Relaxed structures: CrMoCN

Biaxial strain was applied to CrMoCN in the (0001) plane. Positive strain is tensile. Indices refer to the conventional cell of the ordered crystal (P3m1). The atoms and the rest of the lattice relaxed, so that the only stress is the imposed one.

CrMoCN (P3m1), spin-polarized, relaxed in PBEsol:
{"group": "P3m1", "cell": {"a": 2.973, "c": 5.69}, "sites": [["C", "1b", "1/3", "2/3", 0.9996], ["Cr", "1c", "2/3", "1/3", 0.8617], ["Mo", "1b", "1/3", "2/3", 0.3453], ["N", "1c", "2/3", "1/3", 0.5435]]}

CrMoCN (P3m1), -2% biaxial strain in the (0001) plane, spin-polarized, relaxed in PBEsol:
{"group": "P3m1", "cell": {"a": 2.914, "c": 5.803}, "sites": [["C", "1b", "1/3", "2/3", 0.003], ["Cr", "1c", "2/3", "1/3", 0.8581], ["Mo", "1b", "1/3", "2/3", 0.3434], ["N", "1c", "2/3", "1/3", 0.5455]]}

CrMoCN (P3m1), -1% biaxial strain in the (0001) plane, spin-polarized, relaxed in PBEsol:
{"group": "P3m1", "cell": {"a": 2.944, "c": 5.748}, "sites": [["C", "1b", "1/3", "2/3", 0.0014], ["Cr", "1c", "2/3", "1/3", 0.8597], ["Mo", "1b", "1/3", "2/3", 0.3443], ["N", "1c", "2/3", "1/3", 0.5445]]}

CrMoCN (P3m1), +1% biaxial strain in the (0001) plane, spin-polarized, relaxed in PBEsol:
{"group": "P3m1", "cell": {"a": 3.003, "c": 5.63}, "sites": [["C", "1b", "1/3", "2/3", 0.9974], ["Cr", "1c", "2/3", "1/3", 0.8639], ["Mo", "1b", "1/3", "2/3", 0.3464], ["N", "1c", "2/3", "1/3", 0.5423]]}

CrMoCN (P3m1), +2% biaxial strain in the (0001) plane, spin-polarized, relaxed in PBEsol:
{"group": "P3m1", "cell": {"a": 3.033, "c": 5.567}, "sites": [["C", "1b", "1/3", "2/3", 0.9953], ["Cr", "1c", "2/3", "1/3", 0.8663], ["Mo", "1b", "1/3", "2/3", 0.3478], ["N", "1c", "2/3", "1/3", 0.5407]]}

CrMoCN (P3m1), +2% biaxial strain in the (0001) plane, other dimensions held, spin-polarized, relaxed in PBEsol:
{"group": "P3m1", "cell": {"a": 3.033, "c": 5.69}, "sites": [["C", "1b", "1/3", "2/3", 0.9982], ["Cr", "1c", "2/3", "1/3", 0.8636], ["Mo", "1b", "1/3", "2/3", 0.3469], ["N", "1c", "2/3", "1/3", 0.5413]]}
